Relaxed structures: HfS3

In strained HfS3, one Hf atom in 8 was replaced by Sc, V or Ta. All runs used one cell of 32 atoms, in which the atoms and the lattice normal to the strained plane relaxed.

HfS3 (P21/m), under +1.5% of biaxial strain in the (001) plane, relaxed in PBE+D3(BJ) (VASP):
{"group": "P2_1/m", "cell": {"a": 5.121, "b": 3.626, "c": 8.805, "beta": 97.21}, "sites": [["Hf", "2e", 0.2833, 0.75, 0.6556], ["S", "2e", 0.1215, 0.25, 0.8333], ["S", "2e", 0.2377, 0.25, 0.4448], ["S", "2e", 0.4725, 0.75, 0.171]]}

Sc substituting for Hf in HfS3 (P21/m), under +1.5% of biaxial strain in the (001) plane, 1 in 8, spin-polarized, relaxed in PBE+D3(BJ) (VASP):
32
Lattice="-5.1207 7.2524 -0.0018 -5.1207 -7.2524 -0.0018 4.0088 0 8.7244" pbc="T T T"
S -5.926 -4.533 1.443
S -5.938 -0.903 1.437
S -0.818 -0.91 1.439
S -5.941 2.72 1.433
S -2.902 -4.533 1.494
S -8.018 -0.906 1.495
S -2.898 -0.907 1.497
S -2.888 2.72 1.483
Hf -1.84 -2.724 3.004
Hf -6.961 0.911 3.002
Hf -1.823 0.911 3.003
Hf -1.823 4.529 3.003
S -4.4 -2.696 3.871
S -4.399 0.903 3.861
S 0.721 0.883 3.873
S -4.399 4.537 3.861
S -1.81 -4.533 4.844
S -6.953 -0.907 4.846
S -1.832 -0.906 4.848
S -1.857 2.72 4.843
Sc -4.407 -4.533 5.721
Hf -4.398 -0.914 5.709
Hf 0.722 -0.899 5.711
Hf -4.399 2.72 5.687
S -3.34 0.922 7.226
S -3.34 4.518 7.226
S -3.345 -2.676 7.254
S -0.294 -2.735 7.272
S -5.415 0.922 7.27
S -0.288 0.854 7.31
S 1.776 0.863 7.256
S -0.288 4.585 7.31

V substituting for Hf in HfS3 (P21/m), under +1.5% of biaxial strain in the (001) plane, 1 in 8, spin-polarized, relaxed in PBE+D3(BJ) (VASP):
32
Lattice="-5.1209 7.2524 -0.0032 -5.1209 -7.2524 -0.0032 4.0113 0 8.6897" pbc="T T T"
S -5.931 -4.533 1.433
S -5.929 -0.907 1.444
S -0.808 -0.906 1.447
S -5.923 2.72 1.45
S -2.888 -4.533 1.474
S -8.015 -0.914 1.488
S -2.894 -0.9 1.492
S -2.895 2.72 1.493
Hf -1.841 -2.726 2.998
Hf -6.962 0.913 2.995
Hf -1.822 0.917 3.001
Hf -1.822 4.523 3.001
S -4.395 -2.779 3.889
S -4.397 0.921 3.888
S 0.726 0.966 3.892
S -4.397 4.518 3.888
S -1.881 -4.533 4.842
S -6.954 -0.907 4.827
S -1.833 -0.907 4.83
S -1.782 2.72 4.846
V -4.395 -4.533 5.644
Hf -4.398 -0.954 5.685
Hf 0.723 -0.859 5.688
Hf -4.398 2.72 5.737
S -3.365 -2.858 7.127
S 1.756 1.045 7.131
S -3.343 0.865 7.224
S -0.28 1.044 7.165
S -0.28 4.396 7.165
S -3.343 4.574 7.224
S -0.302 -2.68 7.264
S -5.423 0.866 7.261

Ta substituting for Hf in HfS3 (P21/m), under +1.5% of biaxial strain in the (001) plane, 1 in 8, spin-polarized, relaxed in PBE+D3(BJ) (VASP):
32
Lattice="-5.1209 7.2524 -0.0058 -5.1209 -7.2524 -0.0058 4.0157 0 8.71" pbc="T T T"
S -5.929 -4.533 1.441
S -5.925 -0.912 1.435
S -0.804 -0.901 1.441
S -5.914 2.72 1.443
S -2.881 -4.533 1.478
S -8.011 -0.907 1.476
S -2.89 -0.906 1.482
S -2.896 2.72 1.487
Hf -1.824 -2.72 2.992
Hf -6.945 0.907 2.986
Hf -1.835 0.909 2.996
Hf -1.835 4.531 2.996
S -4.394 -2.752 3.865
S -4.395 0.917 3.888
S 0.727 0.939 3.871
S -4.395 4.522 3.888
S -1.87 -4.533 4.843
S -6.952 -0.906 4.828
S -1.831 -0.907 4.833
S -1.792 2.72 4.847
Ta -4.394 -4.533 5.656
Hf -4.396 -0.943 5.694
Hf 0.724 -0.87 5.7
Hf -4.397 2.72 5.735
S -3.351 -2.8 7.197
S -3.342 0.876 7.229
S -0.29 0.99 7.239
S 1.77 0.987 7.202
S -0.29 4.449 7.239
S -3.342 4.563 7.229
S -0.3 -2.69 7.273
S -5.421 0.877 7.267
